Tetragonal Mn2RhGa from first principles

This crystal was derived from Ti2RhGa (Pmmm; itself made from TiGa by substitution) by replacing Ti by Mn.

How was it computed?
The geometry is from PBEsol (Quantum ESPRESSO, 50 Ry cutoff) under symmetry constraints. Single-point runs followed with LDA (VASP). Values from the machine-learned potential PET-OMat-S follow a separate relaxation.

Computing times, on virtual CPUs of a shared server
Method | k-points | One run
PBEsol (Quantum ESPRESSO) | 13×10×7 | 1.8 min on 8 CPUs
LDA (VASP) | 13×10×7 | not given
PET-OMat-S | n/a | under 1 s on 1 CPU
One run is the wall time to compute the 4-atom cell from scratch, at fixed geometry with those k-points, plus any analysis of its bands, orbitals and charges, which differs between methods.

The cell's proportions changed by 28% as it relaxed. The density of states is a broadened average over interpolated bands, and can be 20% or more from the value at the Fermi level itself. The formation energy's elemental references include antiferromagnetic fcc Mn. Bulk Mn2RhGa was computed with parallel spins. At its relaxed geometry under PBEsol, the lower of two antiparallel starts ends about 55 meV per magnetic atom higher, and no other order was tried.

Where are the atoms?
data_Mn2RhGa
_symmetry_space_group_name_H-M 'P4/mmm'
_symmetry_Int_Tables_number 123
_cell_length_a 3.072
_cell_length_b 3.072
_cell_length_c 5.717
_cell_angle_alpha 90
_cell_angle_beta 90
_cell_angle_gamma 90
loop_
_atom_site_label
_atom_site_fract_x
_atom_site_fract_y
_atom_site_fract_z
Mn1 0.5 0.5 0.2477
Ga1 0 0 0
Rh1 0 0 0.5

What does the calculation predict?
Formation energy (eV/atom): PBEsol gives −0.073, PET-OMat-S gives −0.169
Spin moment per atom (μB): PBEsol gives 1.88, LDA gives 1.78
Volume per atom (Å³): PBEsol gives 13.49, PET-OMat-S gives 14.23
Bulk modulus (GPa): PET-OMat-S gives 139
Density of states at E_F (states/eV per atom): PBEsol gives 0.68, LDA gives 0.96

It has no band gap in PBEsol, and the states at the Fermi level are mainly Mn d and Rh d.

What is known of its stability?
At 0 K, PET-OMat-S finds no imaginary vibration in a supercell of 16 atoms.